Relaxed structures: Sc2SbSe

In Sc2SbSe, every Sc atom was replaced by Ga, Y or Er. Each began in the structure of Sc2SbSe, and the atoms and the lattice relaxed within its symmetry.

Sc2SbSe (R-3m), relaxed in AM05+U (VASP):
{"group": "R-3m", "cell": {"a": 3.944, "c": 19.617}, "sites": [["Sb", "3a", 0, 0, 0], ["Sc", "6c", 0, 0, 0.2441], ["Se", "3b", 0, 0, 0.5]]}

Sc2SbSe (R-3m), relaxed in WC (Quantum ESPRESSO):
{"group": "R-3m", "cell": {"a": 3.948, "c": 19.585}, "sites": [["Sb", "3a", 0, 0, 0], ["Sc", "6c", 0, 0, 0.2443], ["Se", "3b", 0, 0, 0.5]]}

Sc2SbSe (R-3m), relaxed in mBEEF (VASP):
{"group": "R-3m", "cell": {"a": 3.996, "c": 19.832}, "sites": [["Sb", "3a", 0, 0, 0], ["Sc", "6c", 0, 0, 0.2461], ["Se", "3b", 0, 0, 0.5]]}

Ga2SbSe (R-3m), relaxed in r2SCAN (our DFT code):
{"group": "R-3m", "cell": {"a": 3.935, "c": 19.769}, "sites": [["Ga", "6c", 0, 0, 0.2484], ["Sb", "3a", 0, 0, 0], ["Se", "3b", 0, 0, 0.5]]}

Ga2SbSe (R-3m), relaxed in mBEEF (VASP):
{"group": "R-3m", "cell": {"a": 3.892, "c": 19.995}, "sites": [["Ga", "6c", 0, 0, 0.2457], ["Sb", "3a", 0, 0, 0], ["Se", "3b", 0, 0, 0.5]]}

Ga2SbSe (R-3m), relaxed in HSE06 (our DFT code):
{"group": "R-3m", "cell": {"a": 3.92, "c": 19.863}, "sites": [["Ga", "6c", 0, 0, 0.2481], ["Sb", "3a", 0, 0, 0], ["Se", "3b", 0, 0, 0.5]]}

Y2SbSe (R-3m), relaxed in WC (Quantum ESPRESSO):
{"group": "R-3m", "cell": {"a": 4.188, "c": 20.446}, "sites": [["Sb", "3a", 0, 0, 0], ["Se", "3b", 0, 0, 0.5], ["Y", "6c", 0, 0, 0.2458]]}

Y2SbSe (R-3m), relaxed in r2SCAN (our DFT code):
{"group": "R-3m", "cell": {"a": 4.244, "c": 20.679}, "sites": [["Sb", "3a", 0, 0, 0], ["Se", "3b", 0, 0, 0.5], ["Y", "6c", 0, 0, 0.2468]]}

Y2SbSe (R-3m), relaxed in mBEEF (VASP):
{"group": "R-3m", "cell": {"a": 4.235, "c": 20.744}, "sites": [["Sb", "3a", 0, 0, 0], ["Se", "3b", 0, 0, 0.5], ["Y", "6c", 0, 0, 0.2475]]}

Y2SbSe (R-3m), relaxed in HSE06 (our DFT code):
{"group": "R-3m", "cell": {"a": 4.232, "c": 20.583}, "sites": [["Sb", "3a", 0, 0, 0], ["Se", "3b", 0, 0, 0.5], ["Y", "6c", 0, 0, 0.2466]]}

Y2SbSe (R-3m), relaxed in LDA (CP2K):
{"group": "R-3m", "cell": {"a": 4.142, "c": 20.213}, "sites": [["Sb", "3a", 0, 0, 0], ["Se", "3b", 0, 0, 0.5], ["Y", "6c", 0, 0, 0.2458]]}

Er2SbSe (R-3m), spin-polarized, relaxed in r2SCAN (our DFT code):
{"group": "R-3m", "cell": {"a": 4.3, "c": 20.918}, "sites": [["Er", "6c", 0, 0, 0.2481], ["Sb", "3a", 0, 0, 0], ["Se", "3b", 0, 0, 0.5]]}

Er2SbSe (R-3m), spin-polarized, relaxed in mBEEF (VASP):
{"group": "R-3m", "cell": {"a": 4.298, "c": 21.144}, "sites": [["Er", "6c", 0, 0, 0.2483], ["Sb", "3a", 0, 0, 0], ["Se", "3b", 0, 0, 0.5]]}

Y2SbSe (R-3m), held on the lattice of Sc2SbSe, relaxed in PBEsol (our DFT code):
{"group": "R-3m", "cell": {"a": 3.942, "c": 19.577}, "sites": [["Sb", "3a", 0, 0, 0], ["Se", "3b", 0, 0, 0.5], ["Y", "6c", 0, 0, 0.2445]]}

Y2SbSe (R-3m), held on the lattice of Sc2SbSe, relaxed in r2SCAN (our DFT code):
{"group": "R-3m", "cell": {"a": 4.003, "c": 19.757}, "sites": [["Sb", "3a", 0, 0, 0], ["Se", "3b", 0, 0, 0.5], ["Y", "6c", 0, 0, 0.2452]]}

Y2SbSe (R-3m), held on the lattice of Sc2SbSe, relaxed in mBEEF (VASP):
{"group": "R-3m", "cell": {"a": 3.996, "c": 19.834}, "sites": [["Sb", "3a", 0, 0, 0], ["Se", "3b", 0, 0, 0.5], ["Y", "6c", 0, 0, 0.2458]]}

Y2SbSe (R-3m), held on the lattice of Sc2SbSe, relaxed in HSE06 (our DFT code):
{"group": "R-3m", "cell": {"a": 3.992, "c": 19.651}, "sites": [["Sb", "3a", 0, 0, 0], ["Se", "3b", 0, 0, 0.5], ["Y", "6c", 0, 0, 0.2451]]}
